Relaxed structures: MgSiP2

The amount of In in MgSiP2 was varied, by putting it in place of one Si atom in cells of 40 and 16 atoms. In each cell the atoms and the lattice relaxed.

In substituting for Si in MgSiP2 (I-42d), 10% In, relaxed in PBE (VASP):
{"group": "I-4", "cell": {"a": 12.879, "c": 10.407}, "sites": [["In", "2a", 0, 0, 0], ["Mg", "2b", 0, 0, 0.5], ["Mg", "2d", 0, 0.5, 0.75], ["Mg", "8g", 0.0959, 0.6987, 0.0044], ["Mg", "8g", 0.1024, 0.2004, 0.2599], ["P", "8g", 0.0304, 0.3605, 0.3777], ["P", "8g", 0.0387, 0.8311, 0.621], ["P", "8g", 0.0621, 0.854, 0.1446], ["P", "8g", 0.0668, 0.3406, 0.8717], ["P", "8g", 0.2393, 0.7543, 0.3817], ["Si", "2c", 0, 0.5, 0.25], ["Si", "8g", 0.1026, 0.6982, 0.5015], ["Si", "8g", 0.1049, 0.2032, 0.7422]]}

In substituting for Si in MgSiP2 (I-42d), 25% In, spin-polarized, relaxed in PBE (VASP):
16
Lattice="-2.9074 2.8807 -5.3123 2.9074 -2.8807 -5.3123 -5.8194 -5.7659 0" pbc="T T T"
Mg -2.91 -2.883 -10.594
In 0 0 -10.588
Mg -5.771 -2.875 -7.97
Mg -0.049 -2.891 -7.97
P -4.085 -4.345 -6.665
P -1.735 -1.421 -6.665
Si -2.91 -2.883 -5.352
Mg 0 0 -5.334
P -1.467 -4.09 -4.047
P -4.353 -1.676 -4.047
P -7.119 -4.205 -3.814
P 1.3 -1.561 -3.814
Si -5.728 -2.874 -2.663
Si -0.091 -2.892 -2.663
P -4.449 -4.206 -1.407
P -1.37 -1.56 -1.407
